Magnetic moments of LuMnPb4 (P2/m)

The starting structure is that of LuNiSn4 (Cmmm), with Ni replaced by Mn, and Sn replaced by Pb.

Method
VASP relaxed the atoms and the lattice in PBE, with PBE PAW potentials (Mn_pv, Lu_3, Pb_d), a 520 eV cutoff, Gaussian smearing of 0.1 eV and 4×4×2 k-points along the computed cell's own vectors. The spins are collinear and spin–orbit coupling is left out, so no moment has an orbital part. An atom's moment is the part within a sphere round it, so the atoms' moments needn't add up to the cell's. In a test, such moments on V to Ni lay typically 0.2 to 0.4 μB from measured ordered moments. In a test, a search of spin orders like the one below ended with antiparallel spins for three in four known antiferromagnets, and with parallel ones for seven in eight ferromagnets.

Computing times, on virtual CPUs of a shared Intel Xeon server
Method | k-points | Work | Runs | Total CPU time
PBE (VASP) | 4×4×2 | 1 cell of 24 atoms, relaxed | 17 | 28 h
A total includes any relaxation, mostly from another method's geometry, and further runs for band edges, spin states, other properties or references, whose cells and meshes can differ.

A machine-learned potential finds that the relaxed structure, once disturbed, distorts and gains about 23 meV per atom or more. The PBE formation energy is against the pure elements, each relaxed by the same method, and has no fitted corrections. In a test on known compounds, such values lay typically 0.05 eV per atom from measured enthalpies, and over 0.18 in one case of ten.

Structure
The crystal is monoclinic (P2/m). Its 24-atom cell in JSON:
{"lattice_angstrom": [[-4.6862, 0.009, -4.7062], [-4.6862, 0.009, 4.7062], [-2.3721, 14.9436, 0.0]], "species": ["Mn", "Mn", "Mn", "Mn", "Lu", "Lu", "Lu", "Lu", "Pb", "Pb", "Pb", "Pb", "Pb", "Pb", "Pb", "Pb", "Pb", "Pb", "Pb", "Pb", "Pb", "Pb", "Pb", "Pb"], "fractional": [[0.7207, 0.2207, 0.1119], [0.2793, 0.7793, 0.8881], [0.2207, 0.7207, 0.1119], [0.7793, 0.2793, 0.8881], [0.8504, 0.8504, 0.5988], [0.6496, 0.6496, 0.4012], [0.3504, 0.3504, 0.5988], [0.1496, 0.1496, 0.4012], [0.5, 0.0, 0.0], [0.0, 0.0, 0.0], [0.6448, 0.1448, 0.4242], [0.3552, 0.8552, 0.5758], [0.4403, 0.9403, 0.2346], [0.5597, 0.0597, 0.7654], [0.942, 0.942, 0.2322], [0.558, 0.558, 0.7678], [0.0, 0.5, 0.0], [0.5, 0.5, 0.0], [0.1448, 0.6448, 0.4242], [0.8552, 0.3552, 0.5758], [0.9403, 0.4403, 0.2346], [0.0597, 0.5597, 0.7654], [0.442, 0.442, 0.2322], [0.058, 0.058, 0.7678]]}

Spin moments in μB, in the same order of atoms:
PBE: −3.55 −3.55 3.55 3.55 0.00 0.00 0.00 0.00 0.00 0.00 0.00 0.00 0.00 0.00 0.00 0.00 0.00 0.00 0.00 0.00 0.00 0.00 0.00 0.00

Results
Property | Method and value
Net spin moment of the 24-atom cell | PBE gives 0.02 μB
Formation energy | PBE gives 0.059 eV/atom
Volume | PBE gives 27.46 Å³ per atom

In PBE the state given has antiparallel spins that cancel, and no gap or one of under 0.1 eV. Its spins started with sizes of 4 μB on Mn. The cell was doubled to hold this order. The crystal was first relaxed from a start with parallel spins, and two other patterns of signs were then tried at that geometry. The lower lay 91 meV per atom of Mn below the first state, so it was relaxed in its turn and is the one given. The first had parallel spins, with a net moment of 14.88 μB for this cell. An order that wasn't tried may lie lower. The relaxation kept the symmetry of the atoms and their starting spins. Any distortions of under 0.02 Å were then averaged out. The crystal started in the space group Cmmm and ended in P2/m. That change may belong to this one state at 0 K, and need not be seen in a sample.

As the formation energy is positive, the crystal is unstable against its elements in this method.